Relaxed structures: La3MnBr3

In La3MnBr3, the spins of the Mn atoms were started parallel, alternating in sign from one plane of Mn to the next, or absent. The atoms, the lattice and the sizes of the moments relaxed in each state.

La3MnBr3 (Pm-3m), spins ferromagnetic, relaxed in PBE (VASP):
{"group": "Pm-3m", "cell": {"a": 6.089}, "sites": [["Br", "3d", 0, 0, 0.5], ["La", "3c", 0, 0.5, 0.5], ["Mn", "1b", 0.5, 0.5, 0.5]]}

La3MnBr3 (Pm-3m), spins ferromagnetic, relaxed in PBEsol (Quantum ESPRESSO):
{"group": "Pm-3m", "cell": {"a": 5.968}, "sites": [["Br", "3d", 0, 0, 0.5], ["La", "3c", 0, 0.5, 0.5], ["Mn", "1b", 0.5, 0.5, 0.5]]}

La3MnBr3 (started in Pm-3m), spins alternating (001) planes, relaxed in PBE (VASP):
{"group": "P4/mmm", "cell": {"a": 6.103, "c": 6.101}, "sites": [["Br", "1b", 0, 0, 0.5], ["Br", "2f", 0, 0.5, 0], ["La", "1c", 0.5, 0.5, 0], ["La", "2e", 0, 0.5, 0.5], ["Mn", "1d", 0.5, 0.5, 0.5]]}

La3MnBr3 (started in Pm-3m), spins alternating (110) planes, relaxed in PBE (VASP):
{"group": "P4/mmm", "cell": {"a": 6.099, "c": 6.111}, "sites": [["Br", "1b", 0, 0, 0.5], ["Br", "2f", 0, 0.5, 0], ["La", "1c", 0.5, 0.5, 0], ["La", "2e", 0, 0.5, 0.5], ["Mn", "1d", 0.5, 0.5, 0.5]]}

La3MnBr3 (Pm-3m), spins alternating (111) planes, relaxed in PBE (VASP):
{"group": "Pm-3m", "cell": {"a": 6.098}, "sites": [["Br", "3d", 0, 0, 0.5], ["La", "3c", 0, 0.5, 0.5], ["Mn", "1b", 0.5, 0.5, 0.5]]}

La3MnBr3 (Pm-3m), no spin, relaxed in PBE (VASP):
{"group": "Pm-3m", "cell": {"a": 6.018}, "sites": [["Br", "3d", 0, 0, 0.5], ["La", "3c", 0, 0.5, 0.5], ["Mn", "1b", 0.5, 0.5, 0.5]]}

La3MnBr3 (Pm-3m), no spin, relaxed in PBEsol (Quantum ESPRESSO):
{"group": "Pm-3m", "cell": {"a": 5.914}, "sites": [["Br", "3d", 0, 0, 0.5], ["La", "3c", 0, 0.5, 0.5], ["Mn", "1b", 0.5, 0.5, 0.5]]}
